Crystal record: TiNbZn2 (P4/mmm)

The starting structure is a calculated one from the Alexandria database (agm001229294).

Method
The geometry is from r2SCAN (our DFT code, 500 eV cutoff) under symmetry constraints. Values from PBEsol (our DFT code) follow a separate relaxation.

Computing times, on virtual CPUs of a shared AMD EPYC server
Method | k-points | One run
r2SCAN (our DFT code) | 10×10×10 | 40 s on 1 CPU
PBEsol (our DFT code) | 10×10×10 | 23 s on 1 CPU
r2SCAN-L (VASP) | 10×10×10 | not given
r2SCAN+D3(BJ) (our DFT code) | 10×10×10 | 20 s on 1 CPU
HSE06 (our DFT code) | 8×8×8 | 81 s on 2 CPUs
RPA@r2SCAN (VASP) | n/a | not given
PBEsol+DMFT (w2dynamics) | 12×12×12 | not given
One run is the wall time to compute the 4-atom cell from scratch, at fixed geometry with those k-points, plus any analysis of its bands, orbitals and charges, which differs between methods. The RPA's time for a cell covers about twenty starts of its program, on the primitive cell and several k-meshes, which count as one run. DMFT's k-points and times are for primitive cells, which can have fewer atoms, and one run covers its bands and all the iterations of its loop.

The plasma energy is the unscreened one, from the bands' slopes on the Fermi surface, which was sampled on a fine grid of its own, and not on the k-mesh. It is not the plasmon's energy, which is shifted by transitions between bands. Among metals that have been measured, Drude fits to optical data mostly come within 10% of such values for simple and noble metals. They are up to about 40% lower for transition metals and their compounds, and lower still for strongly correlated ones. The mean over directions is a root mean square. The resistivity is only the part that phonons cause in a perfect, ordered crystal, by the Boltzmann equation with harmonic phonons and no thermal expansion. In tests, half of 74 compounds measured 1.1 to 2 times r2SCAN's value, or 1.2 to 2.1 times PBEsol's, in part from their defects. A quarter measured more, carbides often several times as much, and a few about a third less than was computed. The mean over directions is the inverse of the mean conductivity, and is near a polycrystal's value.

Properties
Property | r2SCAN | PBEsol
Formation energy (eV/atom) | −0.197 | −0.174
Volume per atom (Å³) | 15.47 | 15.11
Resistivity from phonons at 300 K (mean over directions), in μΩ cm | 18.6 | 18.4
Drude plasma energy (mean over directions), in eV | 4.87 | 4.83

It has no band gap in r2SCAN, and the states at the Fermi level are mainly Ti d and Nb d. It has none in HSE06 either. Dynamical mean-field theory (PBEsol+DMFT in w2dynamics; U = 3 eV and J = 0.48 eV on Nb d; U = 3.7 eV and J = 0.57 eV on Ti d) describes the paramagnet at 600 K. Such results depend on U and J. The paramagnet is a Fermi liquid. It has a mass enhancement of 1.2 and no large unscreened d moment.

Stability
At 0 K, r2SCAN finds no imaginary vibration in a supercell of 108 atoms. The RPA's numerical error is about 5 meV per atom in a crystal with a clear gap and 15 in one without, or at times three times that, so it doesn't resolve smaller differences. In RPA@r2SCAN (VASP), at the r2SCAN geometry, this crystal's formation energy from the elements is −0.155 eV/atom.

Structure
The crystal is tetragonal, P4/mmm (No. 123), with a = 3.982 Å, c = 3.903 Å. Its sites are Ti 1a (0, 0, 0); Zn 2e (0, 1/2, 1/2); Nb 1c (1/2, 1/2, 0).